Relaxed structures: Ta3Nb3C2N4

The amount of Si in Ta3Nb3C2N4 was varied, by putting it in place of one C atom (next to 4 Nb and 2 Ta) in cells of 36 and 24 atoms. In each cell the atoms and the lattice relaxed.

Si substituting for C (next to 4 Nb and 2 Ta) in Ta3Nb3C2N4 (Cm), 16.7% Si, relaxed in PBEsol:
36
Lattice="-2.8025 0 7.046 6.0937 -4.5443 0.0846 6.0937 4.5443 0.0846" pbc="T T T"
N 6.112 -1.515 0.122
N 0.025 0.018 0.059
N 6.119 1.496 0.144
Ta 1.99 -0.004 0.999
Ta 8.087 -1.515 1.068
Ta 8.084 1.519 1.084
N 3.586 -1.515 1.238
N 3.585 1.515 1.243
N 9.678 0 1.328
Nb 5.196 -3.029 1.448
Nb 5.196 -0.001 1.448
Nb 5.209 3.03 1.456
N 7.167 -3.044 2.422
N 7.167 0.014 2.422
N 7.185 3.03 2.44
Nb 3.079 1.407 3.338
Nb 3.053 -1.515 3.415
Nb 9.172 0.108 3.422
N 4.711 -3.04 3.609
N 4.711 0.011 3.609
N 4.758 3.03 3.592
Ta 6.189 -1.515 3.723
Ta 0.226 -0.012 3.732
Ta 6.32 1.527 3.816
C 2.194 -3.01 4.739
C 2.194 -0.019 4.739
Si 8.269 -1.515 4.849
Ta 4.184 -3.016 5.768
Ta 4.184 -0.013 5.768
Ta 4.305 3.03 5.837
C -0.319 0 5.889
C 5.77 -1.515 5.974
C 5.775 1.515 5.973
Nb 1.325 -1.515 6.109
Nb 1.277 1.405 6.199
Nb 7.37 0.11 6.284

Si substituting for C (next to 4 Nb and 2 Ta) in Ta3Nb3C2N4 (Cm), 25% Si, relaxed in PBEsol:
24
Lattice="-0.0073 -6.0902 0.0016 6.1116 -1.5151 0.0869 3.3054 1.5247 7.1697" pbc="T T T"
N 6.13 -7.587 0.149
N 0.023 -3.059 0.056
Ta 1.984 -6.088 1.022
Ta 1.991 -3.049 0.985
N 3.589 -4.566 1.25
N 3.594 -1.515 1.251
Nb 5.211 -3.045 1.444
Nb 5.222 -6.069 1.473
N 1.081 -4.55 2.354
N 7.183 -3.053 2.438
Nb 3.096 -4.48 3.353
Nb 3.093 -1.617 3.354
N 4.743 -6.044 3.613
N 4.745 -3.072 3.625
Ta 6.204 -1.512 3.74
Ta 6.349 -4.562 3.841
C 2.198 -3.046 4.768
Si 8.296 -1.515 4.878
Ta 4.185 -3.036 5.804
Ta 4.33 -0.008 5.868
C 5.766 -4.539 6.012
C 5.811 -1.543 6.003
Nb 7.381 -3.129 6.324
Nb 7.4 0.104 6.328
